Relaxed structures: ZnO

In ZnO, one Zn atom in 16 was replaced by Mg, Al or Cr. All runs used one cell of 32 atoms, in which the atoms and the lattice relaxed.

Mg substituting for Zn in ZnO (Fm-3m), 1 in 16, relaxed in PBE (VASP):
{"group": "Im-3m", "cell": {"a": 8.665}, "sites": [["Mg", "2a", 0, 0, 0], ["O", "8c", 0.25, 0.25, 0.25], ["O", "12d", 0, 0.25, 0.5], ["O", "12e", 0, 0, 0.2471], ["Zn", "6b", 0, 0, 0.5], ["Zn", "24h", 0, 0.2499, 0.2499]]}

Al substituting for Zn in ZnO (Fm-3m), 1 in 16, relaxed in PBE (VASP):
{"group": "Im-3m", "cell": {"a": 8.687}, "sites": [["Al", "2a", 0, 0, 0], ["O", "8c", 0.25, 0.25, 0.25], ["O", "12d", 0, 0.25, 0.5], ["O", "12e", 0, 0, 0.2281], ["Zn", "6b", 0, 0, 0.5], ["Zn", "24h", 0, 0.2496, 0.2496]]}

Cr substituting for Zn in ZnO (Fm-3m), 1 in 16, spin-polarized, relaxed in PBE (VASP):
{"group": "Im-3m", "cell": {"a": 8.705}, "sites": [["Cr", "2a", 0, 0, 0], ["O", "8c", 0.25, 0.25, 0.25], ["O", "12d", 0, 0.25, 0.5], ["O", "12e", 0, 0, 0.236], ["Zn", "6b", 0, 0, 0.5], ["Zn", "24h", 0, 0.2504, 0.2504]]}
